Computed properties of HfSn4S3Se7 (P3m1)

The starting structure is that of SnSe2 (P-3m1), with 3/10 of the Se replaced by S and 1/5 of the Sn replaced by Hf in one ordered arrangement.

How was it computed?
Structure relaxed by r2SCAN+D3(BJ) in our DFT code. Also run on that structure: the hybrid HSE06+D3(BJ) (VASP). Relaxed separately: rVV10 (our DFT code).

Computing times, on virtual CPUs of a shared Intel Xeon server
Method | k-points | One run
r2SCAN+D3(BJ) (our DFT code) | 9×9×1 | 2.4 min on 2 CPUs
rVV10 (our DFT code) | 9×9×1 | 2.1 min on 1 CPU
r2SCAN (our DFT code) | 9×9×1 | 1.7 min on 1 CPU
TASK (VASP) | 9×9×1 | not given
HSEsol (VASP) | 5×5×1 | not given
HSE06+D3(BJ) (VASP) | 5×5×1 | not given
One run is the wall time to compute the 15-atom cell from scratch, at fixed geometry with those k-points, plus any analysis of its bands, orbitals and charges, which differs between methods.

The formation energy's elemental references include the S8 molecule.

Where are the atoms?
The crystal is trigonal (P3m1). Its primitive cell in fractional coordinates:
a, b, c = 3.761, 3.761, 30.695 Å; α, β, γ = 90°, 90°, 120°
S 0.3333 0.6667 0.4526
S 0.6667 0.3333 0.75
S 0.6667 0.3333 0.9475
Se 0.6667 0.3333 0.1482
Se 0.3333 0.6667 0.046
Se 0.6667 0.3333 0.3542
Se 0.3333 0.6667 0.2521
Se 0.6667 0.3333 0.5507
Se 0.3333 0.6667 0.6518
Se 0.3333 0.6667 0.8485
Sn 0 0 0.9943
Sn 0 0 0.2002
Sn 0 0 0.4059
Sn 0 0 0.7968
Hf 0 0 0.6013

What does the calculation predict?
Property | r2SCAN+D3(BJ) | HSE06+D3(BJ) | rVV10
Band gap (eV) | 0.50 | 0.91 | 0.22
Formation energy (eV/atom) | −0.702 | n/a | −0.545
Volume per atom (Å³) | 25.06 | n/a | 25.75
Bulk modulus (GPa) | n/a | n/a | 35
Harmonic-mean hole mass (m_e) | 0.30 | n/a | n/a

In r2SCAN+D3(BJ) the gap is indirect; the valence edge is mainly Se p; the conduction edge is mainly Se p and Sn s.

What is known of its stability?
At 0 K, r2SCAN+D3(BJ) finds no imaginary vibration at the zone centre.